Relaxed structures: Ca2CuO3

In Ca2CuO3, one Cu atom in 5 was replaced by Mg or P. All runs used one cell of 30 atoms, in which the atoms and the lattice relaxed.

Ca2CuO3 (Immm), relaxed in r2SCAN+D3(BJ)-ATM:
{"group": "Immm", "cell": {"a": 3.231, "b": 3.776, "c": 12.065}, "sites": [["Ca", "4i", 0, 0, 0.3508], ["Cu", "2a", 0, 0, 0], ["O", "2d", 0, 0.5, 0], ["O", "4i", 0, 0, 0.1602]]}

Mg substituting for Cu in Ca2CuO3 (Immm), 1 in 5, relaxed in r2SCAN:
{"group": "C2/m", "cell": {"a": 10.434, "b": 12.195, "c": 7.51, "beta": 128.42}, "sites": [["Ca", "4g", 0, 0.3502, 0], ["Ca", "8j", 0.1021, 0.1495, 0.4024], ["Ca", "8j", 0.1983, 0.3485, 0.797], ["Cu", "4i", 0.0988, 0.5, 0.4003], ["Cu", "4i", 0.2009, 0, 0.8023], ["Mg", "2a", 0, 0, 0], ["O", "2c", 0, 0, 0.5], ["O", "4g", 0, 0.1638, 0], ["O", "4i", 0.0995, 0.5, 0.8961], ["O", "4i", 0.2009, 0, 0.3016], ["O", "8j", 0.098, 0.3389, 0.3984], ["O", "8j", 0.2007, 0.1582, 0.8023]]}

Mg substituting for Cu in Ca2CuO3 (Immm), 1 in 5, relaxed in PBEsol:
{"group": "C2/m", "cell": {"a": 10.386, "b": 12.108, "c": 7.478, "beta": 128.28}, "sites": [["Ca", "4g", 0, 0.3506, 0], ["Ca", "8j", 0.1022, 0.1495, 0.4026], ["Ca", "8j", 0.1982, 0.3484, 0.7969], ["Cu", "4i", 0.0988, 0.5, 0.4005], ["Cu", "4i", 0.2006, 0, 0.8022], ["Mg", "2a", 0, 0, 0], ["O", "2c", 0, 0, 0.5], ["O", "4g", 0, 0.1647, 0], ["O", "4i", 0.0997, 0.5, 0.8958], ["O", "4i", 0.2013, 0, 0.3023], ["O", "8j", 0.0979, 0.3387, 0.3984], ["O", "8j", 0.2005, 0.1585, 0.8023]]}

Mg substituting for Cu in Ca2CuO3 (Immm), 1 in 5, relaxed in r2SCAN+D3(BJ)-ATM:
{"group": "C2/m", "cell": {"a": 10.382, "b": 12.164, "c": 7.475, "beta": 128.29}, "sites": [["Ca", "4g", 0, 0.3502, 0], ["Ca", "8j", 0.102, 0.1496, 0.4023], ["Ca", "8j", 0.1984, 0.3485, 0.7971], ["Cu", "4i", 0.0989, 0.5, 0.4003], ["Cu", "4i", 0.2009, 0, 0.8022], ["Mg", "2a", 0, 0, 0], ["O", "2c", 0, 0, 0.5], ["O", "4g", 0, 0.1638, 0], ["O", "4i", 0.0996, 0.5, 0.8963], ["O", "4i", 0.2009, 0, 0.3014], ["O", "8j", 0.0981, 0.3389, 0.3984], ["O", "8j", 0.2006, 0.1584, 0.8022]]}

Mg substituting for Cu in Ca2CuO3 (Immm), 1 in 5, relaxed in HSE06:
{"group": "C2/m", "cell": {"a": 10.461, "b": 12.201, "c": 7.528, "beta": 128.41}, "sites": [["Ca", "4g", 0, 0.3494, 0], ["Ca", "8j", 0.102, 0.1494, 0.4023], ["Ca", "8j", 0.1984, 0.3482, 0.7969], ["Cu", "4i", 0.0989, 0.5, 0.4002], ["Cu", "4i", 0.2015, 0, 0.803], ["Mg", "2a", 0, 0, 0], ["O", "2c", 0, 0, 0.5], ["O", "4g", 0, 0.1636, 0], ["O", "4i", 0.0991, 0.5, 0.8956], ["O", "4i", 0.2002, 0, 0.3007], ["O", "8j", 0.0974, 0.339, 0.3978], ["O", "8j", 0.2016, 0.1579, 0.8036]]}

Mg substituting for Cu in Ca2CuO3 (Immm), 1 in 5, relaxed in HSEsol:
{"group": "C2/m", "cell": {"a": 10.335, "b": 12.082, "c": 7.441, "beta": 128.26}, "sites": [["Ca", "4g", 0, 0.3499, 0], ["Ca", "8j", 0.102, 0.1494, 0.4023], ["Ca", "8j", 0.1985, 0.3482, 0.797], ["Cu", "4i", 0.0987, 0.5, 0.4001], ["Cu", "4i", 0.2013, 0, 0.8028], ["Mg", "2a", 0, 0, 0], ["O", "2c", 0, 0, 0.5], ["O", "4g", 0, 0.164, 0], ["O", "4i", 0.0993, 0.5, 0.8958], ["O", "4i", 0.2007, 0, 0.3012], ["O", "8j", 0.0974, 0.3393, 0.3977], ["O", "8j", 0.2014, 0.1578, 0.8034]]}

P substituting for Cu in Ca2CuO3 (Immm), 1 in 5, relaxed in r2SCAN:
30
Lattice="-6.704 3.7366 0.0188 5.0206 1.8263 -6.1591 -4.9951 -1.8428 -6.1438" pbc="T T T"
P -6.916 3.616 -11.888
Ca -4.912 1.75 -10.365
Ca -1.75 1.95 -10.343
O -6.846 3.658 -10.244
O 1.606 1.831 -8.164
O -5.041 1.704 -8.073
O -8.375 1.833 -8.125
O -1.702 2.076 -8.027
Ca -3.385 3.836 -7.989
Ca -3.463 -0.222 -7.94
Ca -0.073 -0.035 -7.903
O -1.774 -0.054 -6.181
Cu -5.029 1.788 -6.157
Cu 1.696 1.824 -6.153
Cu -1.792 1.971 -6.169
O -5.139 3.707 -6.171
O -8.091 -0.012 -6.116
Cu -8.354 1.825 -6.134
O -0.529 4.84 -6.075
O -5.077 -0.383 -6.041
Ca -0.076 -0.022 -4.44
Ca -3.294 0.033 -4.325
O -1.779 2.035 -4.293
Ca -3.562 3.641 -4.256
O -5.02 1.757 -4.21
O 1.631 1.814 -4.152
O -8.397 1.852 -4.14
O -0.136 -0.009 -2.267
Ca -1.691 1.792 -1.875
Ca -5.016 1.884 -1.856

P substituting for Cu in Ca2CuO3 (Immm), 1 in 5, relaxed in PBEsol:
30
Lattice="-6.6759 3.7277 0.0189 4.9987 1.8201 -6.1055 -4.9712 -1.8336 -6.0877" pbc="T T T"
P -6.897 3.605 -11.815
Ca -4.89 1.748 -10.277
Ca -1.738 1.947 -10.252
O -6.835 3.646 -10.157
O -8.335 1.835 -8.055
O 1.597 1.822 -8.094
O -5.017 1.703 -8.007
O -1.695 2.083 -7.958
Ca -3.446 -0.218 -7.867
Ca -3.372 3.826 -7.916
Ca -0.07 -0.039 -7.835
O -8.056 -0.008 -6.057
O -1.758 -0.039 -6.127
Cu -8.311 1.83 -6.078
Cu -5.005 1.779 -6.1
Cu 1.69 1.814 -6.097
Cu -1.787 1.974 -6.11
O -5.113 3.689 -6.116
O -5.058 -0.361 -5.993
O -0.511 4.831 -6.029
Ca -0.074 -0.023 -4.392
Ca -3.283 0.03 -4.289
O -4.996 1.754 -4.165
O -1.773 2.03 -4.244
Ca -3.542 3.632 -4.221
O 1.614 1.802 -4.111
O -8.353 1.857 -4.097
O -0.146 -0.006 -2.222
Ca -1.687 1.794 -1.858
Ca -4.983 1.869 -1.834

P substituting for Cu in Ca2CuO3 (Immm), 1 in 5, relaxed in r2SCAN+D3(BJ)-ATM:
30
Lattice="-6.6695 3.7242 0.0193 4.993 1.8163 -6.1449 -4.9671 -1.8336 -6.1294" pbc="T T T"
P -6.884 3.607 -11.869
Ca -4.889 1.747 -10.344
Ca -1.742 1.938 -10.316
O -0.142 -0.074 -10.244
O -5.012 1.706 -8.059
O -8.324 1.83 -8.108
O 1.593 1.817 -8.145
O -1.698 2.059 -8.01
Ca -3.373 3.812 -7.968
Ca -3.437 -0.212 -7.922
Ca -0.071 -0.035 -7.888
O -1.762 -0.047 -6.165
Cu -1.784 1.966 -6.152
O -5.111 3.685 -6.153
O -8.049 -0.009 -6.102
Cu -8.305 1.823 -6.119
Cu -5.005 1.775 -6.14
Cu 1.686 1.811 -6.138
O -0.522 4.829 -6.065
O -5.054 -0.369 -6.034
Ca -0.075 -0.023 -4.425
Ca -3.278 0.028 -4.312
O -1.768 2.027 -4.278
O -4.995 1.749 -4.194
Ca -3.542 3.626 -4.245
O 1.622 1.804 -4.14
O -8.352 1.85 -4.128
O -0.134 -0.012 -2.254
Ca -1.684 1.786 -1.874
Ca -4.991 1.878 -1.85

P substituting for Cu in Ca2CuO3 (Immm), 1 in 5, relaxed in HSE06:
30
Lattice="-6.7142 3.7517 0.0162 5.0408 1.8607 -6.1608 -5.013 -1.8644 -6.1398" pbc="T T T"
P -6.92 3.601 -11.855
Ca -4.924 1.754 -10.336
Ca -1.729 1.984 -10.346
O -6.854 3.633 -10.223
O 1.634 1.888 -8.164
O -5.056 1.695 -8.068
O -8.411 1.825 -8.096
O -1.687 2.121 -8.039
Ca -3.374 3.9 -8.006
Ca -3.493 -0.229 -7.931
Ca -0.082 -0.019 -7.897
O -1.79 -0.091 -6.187
Cu -5.023 1.827 -6.165
Cu 1.723 1.881 -6.157
Cu -1.796 2.008 -6.178
O -5.175 3.799 -6.181
O -8.081 -0.01 -6.111
Cu -8.396 1.814 -6.134
O -0.555 4.784 -6.066
O -5.053 -0.469 -6.003
Ca -0.082 -0.003 -4.454
Ca -3.298 0.072 -4.335
O -1.787 2.053 -4.295
Ca -3.579 3.667 -4.251
O -5.024 1.775 -4.223
O -8.413 1.85 -4.169
O 1.649 1.859 -4.161
O -0.134 -0.001 -2.286
Ca -1.68 1.806 -1.877
Ca -5.034 1.894 -1.876

P substituting for Cu in Ca2CuO3 (Immm), 1 in 5, relaxed in HSEsol:
30
Lattice="-6.6367 3.7175 0.0183 4.975 1.8261 -6.0953 -4.9468 -1.8361 -6.0758" pbc="T T T"
P -6.85 3.579 -11.761
Ca -4.864 1.741 -10.244
Ca -1.714 1.948 -10.234
O -6.783 3.617 -10.129
O 1.603 1.844 -8.07
O -4.983 1.699 -7.989
O -8.29 1.818 -8.012
O -1.678 2.074 -7.949
Ca -3.352 3.825 -7.911
Ca -3.434 -0.208 -7.848
Ca -0.075 -0.025 -7.818
O -1.761 -0.08 -6.116
Cu -8.287 1.807 -6.067
Cu -4.963 1.796 -6.095
Cu 1.697 1.839 -6.09
Cu -1.775 1.979 -6.105
O -5.105 3.735 -6.106
O -5.02 -0.418 -5.965
O -8.007 -0.004 -6.048
O -0.531 4.776 -6.01
Ca -0.078 -0.012 -4.397
Ca -3.264 0.054 -4.284
O -4.964 1.753 -4.168
O -1.762 2.026 -4.242
Ca -3.532 3.625 -4.206
O -8.307 1.84 -4.119
O 1.625 1.822 -4.117
O -0.131 -0.011 -2.237
Ca -1.663 1.788 -1.856
Ca -4.972 1.875 -1.846
